Ru5Pt4 (I4/mmm)

The starting structure is a calculated one from the Alexandria database (agm003268401).

Structure relaxed by r2SCAN in our DFT code. Also run on that structure: the hybrid HSE06 (our DFT code). Relaxed separately: PBEsol (our DFT code) and the machine-learned potential PET-OMAD-S.

Computing times, on virtual CPUs of a shared AMD EPYC server
Method | k-points | One run
r2SCAN (our DFT code) | 9×9×9 | 98 s on 1 CPU
r2SCAN (VASP) | 9×9×9 | not given
PBEsol (our DFT code) | 9×9×9 | 61 s on 1 CPU
r2SCAN+SOC (our DFT code) | 9×9×9 | 2.4 min on 2 CPUs
OFR2 (VASP) | 9×9×9 | not given
HISS (our DFT code) | 9×9×9 | 70 s on 16 CPUs
HSE06 (our DFT code) | 9×9×9 | 63 s on 16 CPUs
PET-OMAD-S | n/a | under 1 s on 1 CPU
One run is the wall time to compute the 9-atom cell from scratch, at fixed geometry with those k-points, plus any analysis of its bands, orbitals and charges, which differs between methods.

HSE06 tends to make a metal's bands too wide and its moments too large, so a GGA is often nearer to measurement. The density of states is a broadened average over interpolated bands, and can be 20% or more from the value at the Fermi level itself.

Property | Method and value
Formation energy (eV/atom) | r2SCAN gives −0.021, PBEsol gives −0.021, PET-OMAD-S gives 0.017
Volume per atom (Å³) | r2SCAN gives 14.26, PBEsol gives 14.05, PET-OMAD-S gives 14.04
Bulk modulus (GPa) | PBEsol gives 317, PET-OMAD-S gives 295
Density of states at E_F (states/eV per atom) | r2SCAN gives 0.85, HSE06 gives 0.59, PBEsol gives 0.87
Shear modulus (GPa) | PBEsol gives 180, PET-OMAD-S gives 162
Debye temperature from elasticity (K) | PBEsol gives 448, PET-OMAD-S gives 425
Highest phonon at Γ (cm⁻¹) | PBEsol gives 242, PET-OMAD-S gives 237

It has no band gap in r2SCAN, and the states at the Fermi level are mainly Ru d and Pt d. It has none in HISS or HSE06 either.

At 0 K, PBEsol finds no imaginary vibration at the zone centre.

data_Ru5Pt4
_symmetry_space_group_name_H-M 'I4/mmm'
_symmetry_Int_Tables_number 139
_cell_length_a 8.181
_cell_length_b 8.181
_cell_length_c 3.836
_cell_angle_alpha 90
_cell_angle_beta 90
_cell_angle_gamma 90
loop_
_atom_site_label
_atom_site_fract_x
_atom_site_fract_y
_atom_site_fract_z
Ru1 0 0 0
Ru2 0.3391 0.3391 0
Pt1 0 0.3248 0